Orthorhombic Cs2Au2TeSe from first principles

Cs2Au2TeSe was derived from CsAuS (Cmcm) by replacing S by Te, then making a 1 + 1 superlattice of Te and Se (001) planes.

We optimised the atoms and lattice with plane-wave HSE06 in VASP, keeping the symmetry. For comparison we relaxed it with r2SCAN (VASP) and the machine-learned potential PET-OMAD-S.

Computing times, on virtual CPUs of a shared AMD EPYC server
Method | k-points | One run
HSE06 (VASP) | 3×3×2 | not given
r2SCAN (VASP) | 4×4×3 | not given
r2SCAN+D3(BJ) (GPAW) | 4×4×3 | 4.7 min on 6 CPUs
mTASK (VASP) | 4×4×3 | not given
DD-RSH-CAM (VASP) | 3×3×2 | not given
PET-OMAD-S | n/a | under 1 s on 1 CPU
One run is the wall time to compute the 6-atom cell from scratch, at fixed geometry with those k-points, plus any analysis of its bands, orbitals and charges, which differs between methods. One run of DD-RSH-CAM (VASP) leaves out the run for its permittivity. Semilocal runs correct the energies, forces and stresses of HSE06 (VASP) for a coarse k-mesh, and a single run's time leaves them out.

A machine-learned potential finds that this structure, once disturbed, distorts and gains at least 8 meV per atom. Spin-orbit coupling is left out of the properties listed below, though the crystal holds Te. The HSE06 k-mesh is coarse, which can put its gap about 0.05 eV off.

Band gap (eV): HSE06 gives 2.53, r2SCAN gives 2.03
Formation energy (eV/atom): HSE06 gives −0.829, r2SCAN gives −0.853, PET-OMAD-S gives −0.646
Volume per atom (Å³): HSE06 gives 41.52, r2SCAN gives 40.09, PET-OMAD-S gives 38.17
Harmonic-mean electron mass (m_e): HSE06 gives 0.425, r2SCAN gives 0.421
Harmonic-mean hole mass (m_e): HSE06 gives 0.75, r2SCAN gives 0.75

In HSE06 the gap is indirect. mTASK in the program VASP disagrees on the harmonic-mean hole mass, giving 0.98 m_e. The hybrid DD-RSH-CAM in the program VASP disagrees on the band gap, giving 3.19 eV.

At 0 K, PET-OMAD-S finds a vibration that is very soft or unstable.

{"space_group": "Amm2 (No. 38)", "abc_angstrom": [7.467, 7.548, 8.841], "angles": [90, 90, 90], "sites": [["Se", "2a", 0, 0, 0.808], ["Te", "2b", 0.5, 0, 0.1885], ["Cs", "2a", 0, 0, 0.3678], ["Cs", "2b", 0.5, 0, 0.6445], ["Au", "4c", 0.239, 0, 0.9956]]}